Relaxed structures: RhBi

In RhBi, every Bi atom was replaced by Zn or Sn. Each began in the structure of RhBi, and the atoms and the lattice relaxed within its symmetry.

RhBi (P63/mmc), relaxed in WC (SIESTA):
{"group": "P6_3/mmc", "cell": {"a": 4.169, "c": 5.661}, "sites": [["Bi", "2c", "1/3", "2/3", 0.25], ["Rh", "2a", 0, 0, 0]]}

RhSn (P63/mmc), relaxed in LDA (GPAW):
{"group": "P6_3/mmc", "cell": {"a": 3.872, "c": 5.649}, "sites": [["Rh", "2a", 0, 0, 0], ["Sn", "2c", "1/3", "2/3", 0.25]]}

RhSn (P63/mmc), relaxed in WC (SIESTA):
{"group": "P6_3/mmc", "cell": {"a": 3.948, "c": 5.705}, "sites": [["Rh", "2a", 0, 0, 0], ["Sn", "2c", "1/3", "2/3", 0.25]]}

RhSn (P63/mmc), held on the lattice of RhBi, relaxed in PBEsol (VASP):
{"group": "P6_3/mmc", "cell": {"a": 4.114, "c": 5.634}, "sites": [["Rh", "2a", 0, 0, 0], ["Sn", "2c", "1/3", "2/3", 0.25]]}

RhSn (P63/mmc), held on the lattice of RhBi, relaxed in LDA (GPAW):
{"group": "P6_3/mmc", "cell": {"a": 4.082, "c": 5.602}, "sites": [["Rh", "2a", 0, 0, 0], ["Sn", "2c", "1/3", "2/3", 0.25]]}

RhSn (P63/mmc), held on the lattice of RhBi, relaxed in r2SCAN (VASP):
{"group": "P6_3/mmc", "cell": {"a": 4.131, "c": 5.696}, "sites": [["Rh", "2a", 0, 0, 0], ["Sn", "2c", "1/3", "2/3", 0.25]]}

RhSn (P63/mmc), held on the lattice of RhBi, relaxed in WC (SIESTA):
{"group": "P6_3/mmc", "cell": {"a": 4.169, "c": 5.661}, "sites": [["Rh", "2a", 0, 0, 0], ["Sn", "2c", "1/3", "2/3", 0.25]]}
